Relaxed structures: NbN

In NbN, every N atom was replaced by C, P or As. Each began in the structure of NbN, and the atoms and the lattice relaxed within its symmetry.

NbP (P-6m2), relaxed in PBEsol (VASP):
{"group": "P-6m2", "cell": {"a": 3.291, "c": 3.32}, "sites": [["Nb", "1d", "1/3", "2/3", 0.5], ["P", "1a", 0, 0, 0]]}

NbP (P-6m2), relaxed in LDA (Quantum ESPRESSO):
{"group": "P-6m2", "cell": {"a": 3.275, "c": 3.304}, "sites": [["Nb", "1d", "1/3", "2/3", 0.5], ["P", "1a", 0, 0, 0]]}

NbAs (P-6m2), relaxed in PBEsol (VASP):
{"group": "P-6m2", "cell": {"a": 3.381, "c": 3.463}, "sites": [["As", "1a", 0, 0, 0], ["Nb", "1d", "1/3", "2/3", 0.5]]}

NbAs (P-6m2), relaxed in LDA (Quantum ESPRESSO):
{"group": "P-6m2", "cell": {"a": 3.366, "c": 3.443}, "sites": [["As", "1a", 0, 0, 0], ["Nb", "1d", "1/3", "2/3", 0.5]]}

NbC (P-6m2), held on the lattice of NbN, relaxed in PBEsol (VASP):
{"group": "P-6m2", "cell": {"a": 2.934, "c": 2.855}, "sites": [["C", "1a", 0, 0, 0], ["Nb", "1d", "1/3", "2/3", 0.5]]}

NbC (P-6m2), held on the lattice of NbN, relaxed in LDA (Quantum ESPRESSO):
{"group": "P-6m2", "cell": {"a": 2.919, "c": 2.84}, "sites": [["C", "1a", 0, 0, 0], ["Nb", "1d", "1/3", "2/3", 0.5]]}
